Relaxed structures: Y3RhGa3Si2

In Y3RhGa3Si2, every Rh atom was replaced by Ni or Pt. Each began in the structure of Y3RhGa3Si2, and the atoms and the lattice relaxed within its symmetry.

Y3RhGa3Si2 (P-62m), relaxed in PBEsol (our DFT code):
{"group": "P-62m", "cell": {"a": 6.812, "c": 4.16}, "sites": [["Ga", "3g", 0, 0.7622, 0.5], ["Rh", "1a", 0, 0, 0], ["Si", "2d", "1/3", "2/3", 0.5], ["Y", "3f", 0, 0.414, 0]]}

Y3RhGa3Si2 (P-62m), relaxed in optB88-vdW (VASP):
{"group": "P-62m", "cell": {"a": 6.906, "c": 4.19}, "sites": [["Ga", "3g", 0, 0.7615, 0.5], ["Rh", "1a", 0, 0, 0], ["Si", "2d", "1/3", "2/3", 0.5], ["Y", "3f", 0, 0.4123, 0]]}

Y3RhGa3Si2 (P-62m), relaxed in SOGGA (VASP):
{"group": "P-62m", "cell": {"a": 6.783, "c": 4.153}, "sites": [["Ga", "3g", 0, 0.7623, 0.5], ["Rh", "1a", 0, 0, 0], ["Si", "2d", "1/3", "2/3", 0.5], ["Y", "3f", 0, 0.4149, 0]]}

Y3RhGa3Si2 (P-62m), relaxed in r2SCAN+SOC (our DFT code):
{"group": "P-62m", "cell": {"a": 6.869, "c": 4.201}, "sites": [["Ga", "3g", 0, 0.7634, 0.5], ["Rh", "1a", 0, 0, 0], ["Si", "2d", "1/3", "2/3", 0.5], ["Y", "3f", 0, 0.4131, 0]]}

Y3RhGa3Si2 (P-62m), relaxed in HSEsol (our DFT code):
{"group": "P-62m", "cell": {"a": 6.8, "c": 4.162}, "sites": [["Ga", "3g", 0, 0.763, 0.5], ["Rh", "1a", 0, 0, 0], ["Si", "2d", "1/3", "2/3", 0.5], ["Y", "3f", 0, 0.4138, 0]]}

Y3RhGa3Si2 (P-62m), relaxed in HSE06 (our DFT code):
{"group": "P-62m", "cell": {"a": 6.863, "c": 4.194}, "sites": [["Ga", "3g", 0, 0.763, 0.5], ["Rh", "1a", 0, 0, 0], ["Si", "2d", "1/3", "2/3", 0.5], ["Y", "3f", 0, 0.4134, 0]]}

Y3NiGa3Si2 (P-62m), relaxed in optB88-vdW (VASP):
{"group": "P-62m", "cell": {"a": 6.894, "c": 4.134}, "sites": [["Ga", "3g", 0, 0.765, 0.5], ["Ni", "1a", 0, 0, 0], ["Si", "2d", "1/3", "2/3", 0.5], ["Y", "3f", 0, 0.402, 0]]}

Y3NiGa3Si2 (P-62m), relaxed in HSE06 (our DFT code):
{"group": "P-62m", "cell": {"a": 6.835, "c": 4.146}, "sites": [["Ga", "3g", 0, 0.7655, 0.5], ["Ni", "1a", 0, 0, 0], ["Si", "2d", "1/3", "2/3", 0.5], ["Y", "3f", 0, 0.4048, 0]]}

Y3PtGa3Si2 (P-62m), relaxed in PBEsol (our DFT code):
{"group": "P-62m", "cell": {"a": 6.839, "c": 4.168}, "sites": [["Ga", "3g", 0, 0.7584, 0.5], ["Pt", "1a", 0, 0, 0], ["Si", "2d", "1/3", "2/3", 0.5], ["Y", "3f", 0, 0.4169, 0]]}

Y3PtGa3Si2 (P-62m), relaxed in optB88-vdW (VASP):
{"group": "P-62m", "cell": {"a": 6.941, "c": 4.21}, "sites": [["Ga", "3g", 0, 0.7576, 0.5], ["Pt", "1a", 0, 0, 0], ["Si", "2d", "1/3", "2/3", 0.5], ["Y", "3f", 0, 0.4153, 0]]}

Y3PtGa3Si2 (P-62m), relaxed in SOGGA (VASP):
{"group": "P-62m", "cell": {"a": 6.809, "c": 4.157}, "sites": [["Ga", "3g", 0, 0.7586, 0.5], ["Pt", "1a", 0, 0, 0], ["Si", "2d", "1/3", "2/3", 0.5], ["Y", "3f", 0, 0.4175, 0]]}

Y3PtGa3Si2 (P-62m), relaxed in r2SCAN+SOC (our DFT code):
{"group": "P-62m", "cell": {"a": 6.9, "c": 4.203}, "sites": [["Ga", "3g", 0, 0.7601, 0.5], ["Pt", "1a", 0, 0, 0], ["Si", "2d", "1/3", "2/3", 0.5], ["Y", "3f", 0, 0.4159, 0]]}

Y3PtGa3Si2 (P-62m), relaxed in HSEsol (our DFT code):
{"group": "P-62m", "cell": {"a": 6.825, "c": 4.17}, "sites": [["Ga", "3g", 0, 0.7597, 0.5], ["Pt", "1a", 0, 0, 0], ["Si", "2d", "1/3", "2/3", 0.5], ["Y", "3f", 0, 0.4174, 0]]}

Y3PtGa3Si2 (P-62m), relaxed in HSE06 (our DFT code):
{"group": "P-62m", "cell": {"a": 6.889, "c": 4.204}, "sites": [["Ga", "3g", 0, 0.7599, 0.5], ["Pt", "1a", 0, 0, 0], ["Si", "2d", "1/3", "2/3", 0.5], ["Y", "3f", 0, 0.4169, 0]]}
